Crystal record: Nb4NiCu3 (Pmm2)

Nb4NiCu3 was derived from Ti4RuCu3 (Pmm2; itself made from TiCu by substitution) by replacing Ru by Ni, then replacing Ti by Nb.

Method
The geometry is from r2SCAN (VASP, 500 eV cutoff) under symmetry constraints. Values from PBEsol (VASP) follow a separate relaxation.

Computing times, on virtual CPUs of a shared Intel Xeon server
Method | k-points | One run
r2SCAN (VASP) | 13×6×7 | 3.5 min on 12 CPUs
PBEsol (VASP) | 13×6×7 | 2.6 min on 4 CPUs
One run is the wall time to compute the 8-atom cell from scratch, at fixed geometry with those k-points, plus any analysis of its bands, orbitals and charges, which differs between methods.

The properties listed below are for a state with no moment on Ni. The density of states is a broadened average over interpolated bands, and can be 20% or more from the value at the Fermi level itself.

Properties
Property | Method and value
Formation energy (eV/atom) | r2SCAN gives 0.062, PBEsol gives 0.064
Volume per atom (Å³) | r2SCAN gives 14.92, PBEsol gives 14.61
Density of states within 0.4 eV of E_F (states/eV per atom) | r2SCAN gives 0.65, PBEsol gives 0.71

It has no band gap in r2SCAN. The machine-learned potential SevenNet-0 has no result, as it relaxes the crystal to another structure.

Stability
In r2SCAN it is unstable against its elements.

Structure
The crystal is orthorhombic (Pmm2). Its primitive cell in JSON:
{"lattice_angstrom": [[2.9837, 0.0, 0.0], [0.0, 6.9522, 0.0], [0.0, 0.0, 5.7524]], "species": ["Nb", "Nb", "Nb", "Nb", "Cu", "Cu", "Cu", "Ni"], "fractional": [[0.0, 0.5, 0.3402], [0.5, 0.259, 0.6478], [0.0, 0.0, 0.3673], [0.5, 0.741, 0.6478], [0.5, 0.2442, 0.1077], [0.0, 0.0, 0.8938], [0.5, 0.7558, 0.1077], [0.0, 0.5, 0.8877]]}